Relaxed structures: WN

In WN, every W atom was replaced by Cr, Nb or Mo. Each began in the structure of WN, and the atoms and the lattice relaxed within its symmetry.

CrN (P-6m2), relaxed in PBE (VASP):
{"group": "P-6m2", "cell": {"a": 2.678, "c": 2.596}, "sites": [["Cr", "1f", "2/3", "1/3", 0.5], ["N", "1a", 0, 0, 0]]}

MoN (P-6m2), relaxed in LDA (Quantum ESPRESSO):
{"group": "P-6m2", "cell": {"a": 2.831, "c": 2.81}, "sites": [["Mo", "1f", "2/3", "1/3", 0.5], ["N", "1a", 0, 0, 0]]}

CrN (P-6m2), held on the lattice of WN, spin-polarized, relaxed in PBE (VASP):
{"group": "P-6m2", "cell": {"a": 2.871, "c": 2.907}, "sites": [["Cr", "1f", "2/3", "1/3", 0.5], ["N", "1a", 0, 0, 0]]}

CrN (P-6m2), held on the lattice of WN, spin-polarized, relaxed in LDA (Quantum ESPRESSO) (doubtful):
{"group": "P-6m2", "cell": {"a": 2.827, "c": 2.852}, "sites": [["Cr", "1f", "2/3", "1/3", 0.5], ["N", "1a", 0, 0, 0]]}
